Trigonal BaCaF2Cl2 from first principles

BaCaF2Cl2 was derived from BaSrF2Cl2 (R-3m; itself made from SrF2 by substitution) by replacing Sr by Ca.

How was it computed?
We optimised the atoms and lattice with plane-wave PBE in GPAW, keeping the symmetry. We then ran the hybrid HSE06@PBE (GPAW) and PBEsol (VASP) on the result. For comparison we relaxed it with the machine-learned potential PET-MAD-S 1.6.

Computing times, on virtual CPUs of a shared server
Method | k-points | One run
PBE (GPAW) | 7×7×7 | 8.5 min on 2 CPUs
PBEsol (VASP) | 7×7×7 | not given
HSE06@PBE (GPAW) | 4×4×4 | 16 min on 2 CPUs
PET-MAD-S 1.6 | n/a | under 1 s on 1 CPU
One run is the wall time to compute the 6-atom cell from scratch, at fixed geometry with those k-points, plus any analysis of its bands, orbitals and charges, which differs between methods.

A machine-learned potential finds that this structure, once disturbed, distorts and gains at least 195 meV per atom.

Where are the atoms?
The crystal is trigonal (R-3m). Its primitive cell in extended XYZ format, in Å:
6
Lattice="-4.1796 0 0 2.0898 -3.6196 0 2.0898 1.2065 9.8531" pbc="T T T"
F -2.09 -1.207 0.709
F 2.09 -1.207 9.144
Cl 0 0 3.174
Cl 0 -2.413 6.679
Ca 0 0 0
Ba 2.09 -1.207 4.927

Ba has 6 Cl at 2.98 Å; Ca has 2 Cl at 3.17 and 6 F at 2.52 Å.

What does the calculation predict?
Property | Method and value
Band gap (eV) | PBE gives 3.26, HSE06@PBE gives 5.36, PBEsol gives 3.16
Formation energy (eV/atom) | PBE gives −2.935, PET-MAD-S 1.6 gives −3.249
Volume per atom (Å³) | PBE gives 24.84, PET-MAD-S 1.6 gives 23.74
Harmonic-mean electron mass (m_e) | PBEsol gives 0.996
Harmonic-mean hole mass (m_e) | PBEsol gives 4.28

In PBE the gap is direct; the valence edge is mainly F p; the conduction edge is mainly Ba d.

What is known of its stability?
At 0 K, PET-MAD-S 1.6 finds almost no stiffness against one strain.